Monoclinic W3PtS6Se2 from first principles

W3PtS6Se2 was derived from Sn3PtS6Se2 (C2/m; itself made from SnS2 by substitution) by replacing Sn by W.

Method
r2SCAN+rVV10: meta-GGA DFT (VASP), gave the structure

Computing times, on virtual CPUs of a shared Intel Xeon server
Method | k-points | One run
r2SCAN+rVV10 (VASP) | 8×5×8 | 3.2 min on 16 CPUs
mTASK (VASP) | 8×5×8 | 4 min on 8 CPUs
HSE06 (VASP) | 5×3×5 | 71 min on 16 CPUs
One run is the wall time to compute the 12-atom cell from scratch, at fixed geometry with those k-points, plus any analysis of its bands, orbitals and charges, which differs between methods.

A machine-learned potential finds that this structure, once disturbed, distorts and gains at least 39 meV per atom. The formation energy's elemental references include the S8 molecule. The density of states is a broadened average over interpolated bands, and can be 20% or more from the value at the Fermi level itself.

Structure
data_W3PtS6Se2
_symmetry_space_group_name_H-M 'C2/m'
_symmetry_Int_Tables_number 12
_cell_length_a 24.169
_cell_length_b 3.335
_cell_length_c 6.006
_cell_angle_alpha 90
_cell_angle_beta 104.3
_cell_angle_gamma 90
loop_
_atom_site_label
_atom_site_fract_x
_atom_site_fract_y
_atom_site_fract_z
S1 0.4419 0 0.118
S2 0.3219 0 0.6583
S3 0.0594 0 0.3849
Se1 0.8092 0 0.139
W1 0.2467 0 0.3103
W2 0 0.5 0.5
Pt1 0 0 0

Properties
Method | Formation energy (eV/atom) | Volume per atom (Å³) | Density of states within 0.4 eV of E_F (states/eV per atom)
r2SCAN+rVV10 | −0.546 | 19.55 | 0.37

It has no band gap in r2SCAN+rVV10, and the states at the Fermi level are mainly W d and S p.